Relaxed structures: In2GaP2Bi

The amount of Se in strained In2GaP2Bi was varied, by putting it in place of one P atom (next to 1 Ga and 3 In) in cells of 24 and 12 atoms. In each cell the atoms and the lattice normal to the strained plane relaxed.

In2GaP2Bi (P3m1), under -1% of biaxial strain in the (0001) plane (on the ordered crystal's own axes), relaxed in PBEsol (VASP):
{"group": "P3m1", "cell": {"a": 4.213, "c": 10.5}, "sites": [["Bi", "1c", "2/3", "1/3", 0.5919], ["Ga", "1b", "1/3", "2/3", 0.6928], ["In", "1a", 0, 0, 0.9946], ["In", "1c", "2/3", "1/3", 0.3164], ["P", "1a", 0, 0, 0.2379], ["P", "1b", "1/3", "2/3", 0.9164]]}

In2GaP2Bi (P3m1), under -1% of biaxial strain in the (0001) plane (on the ordered crystal's own axes), relaxed in rSCAN (GPAW):
{"group": "P3m1", "cell": {"a": 4.213, "c": 10.545}, "sites": [["Bi", "1c", "2/3", "1/3", 0.5923], ["Ga", "1b", "1/3", "2/3", 0.6919], ["In", "1a", 0, 0, 0.9948], ["In", "1c", "2/3", "1/3", 0.3169], ["P", "1a", 0, 0, 0.2377], ["P", "1b", "1/3", "2/3", 0.9165]]}

In2GaP2Bi (P3m1), under -1% of biaxial strain in the (0001) plane (on the ordered crystal's own axes), relaxed in LDA (SIESTA):
{"group": "P3m1", "cell": {"a": 4.213, "c": 10.426}, "sites": [["Bi", "1c", "2/3", "1/3", 0.5921], ["Ga", "1b", "1/3", "2/3", 0.6917], ["In", "1a", 0, 0, 0.9943], ["In", "1c", "2/3", "1/3", 0.3167], ["P", "1a", 0, 0, 0.2385], ["P", "1b", "1/3", "2/3", 0.9167]]}

Se substituting for P (next to 1 Ga and 3 In) in In2GaP2Bi (P3m1), under -1% of biaxial strain in the (0001) plane (on the ordered crystal's own axes), 12.5% Se, relaxed in PBEsol (VASP):
{"group": "P3m1", "cell": {"a": 8.426, "c": 10.641}, "sites": [["Bi", "1c", "2/3", "1/3", 0.5903], ["Bi", "3d", 0.1705, 0.3411, 0.5908], ["Ga", "1a", 0, 0, 0.6732], ["Ga", "3d", 0.5019, 0.0039, 0.6939], ["In", "1b", "1/3", "2/3", 0.9979], ["In", "1c", "2/3", "1/3", 0.3167], ["In", "3d", 0.1677, 0.3355, 0.317], ["In", "3d", 0.3497, 0.1748, 0.0009], ["P", "1b", "1/3", "2/3", 0.237], ["P", "3d", 0.0024, 0.5012, 0.9152], ["P", "3d", 0.3326, 0.1663, 0.2398], ["Se", "1a", 0, 0, 0.912]]}

Se substituting for P (next to 1 Ga and 3 In) in In2GaP2Bi (P3m1), under -1% of biaxial strain in the (0001) plane (on the ordered crystal's own axes), 12.5% Se, relaxed in LDA (SIESTA):
{"group": "P3m1", "cell": {"a": 8.426, "c": 10.566}, "sites": [["Bi", "1c", "2/3", "1/3", 0.5907], ["Bi", "3d", 0.1705, 0.341, 0.5907], ["Ga", "1a", 0, 0, 0.6718], ["Ga", "3d", 0.5018, 0.0037, 0.6931], ["In", "1b", "1/3", "2/3", 0.9975], ["In", "1c", "2/3", "1/3", 0.3173], ["In", "3d", 0.1677, 0.3355, 0.317], ["In", "3d", 0.3494, 0.1747, 0.0006], ["P", "1b", "1/3", "2/3", 0.2375], ["P", "3d", 0.0023, 0.5011, 0.9157], ["P", "3d", 0.3327, 0.1663, 0.2405], ["Se", "1a", 0, 0, 0.9122]]}

Se substituting for P (next to 1 Ga and 3 In) in In2GaP2Bi (P3m1), under -1% of biaxial strain in the (0001) plane (on the ordered crystal's own axes), 25% Se, relaxed in PBEsol (VASP):
12
Lattice="2.1065 -3.6485 0 2.1065 3.6485 0 0 0 21.6872" pbc="T T T"
P 0 0 2.49
In 2.106 -1.216 3.294
Bi 2.106 -1.216 6.226
Ga 2.106 1.216 7.264
Se 2.106 1.216 9.814
In 0 0 11.034
P 0 0 13.601
In 2.106 -1.216 14.462
Bi 2.106 -1.216 17.37
Ga 2.106 1.216 18.437
P 2.106 1.216 20.79
In 0 0 21.608

Se substituting for P (next to 1 Ga and 3 In) in In2GaP2Bi (P3m1), under -1% of biaxial strain in the (0001) plane (on the ordered crystal's own axes), 25% Se, relaxed in rSCAN (GPAW):
12
Lattice="2.1065 -3.6485 0 2.1065 3.6485 0 0 0 21.8436" pbc="T T T"
P 0 0 2.501
In 2.106 -1.216 3.321
Bi 2.106 -1.216 6.266
Ga 2.106 1.216 7.298
Se 2.106 1.216 9.847
In 0 0 11.113
P 0 0 13.713
In 2.106 -1.216 14.589
Bi 2.106 -1.216 17.511
Ga 2.106 1.216 18.571
P 2.106 1.216 20.946
In 0 0 21.77

Se substituting for P (next to 1 Ga and 3 In) in In2GaP2Bi (P3m1), under -1% of biaxial strain in the (0001) plane (on the ordered crystal's own axes), 25% Se, relaxed in LDA (SIESTA):
12
Lattice="2.1065 -3.6485 0 2.1065 3.6485 0 0 0 21.5488" pbc="T T T"
P 0 0 2.477
In 2.106 -1.216 3.272
Bi 2.106 -1.216 6.182
Ga 2.106 1.216 7.2
Se 2.106 1.216 9.75
In 0 0 10.964
P 0 0 13.527
In 2.106 -1.216 14.378
Bi 2.106 -1.216 17.265
Ga 2.106 1.216 18.311
P 2.106 1.216 20.662
In 0 0 21.465
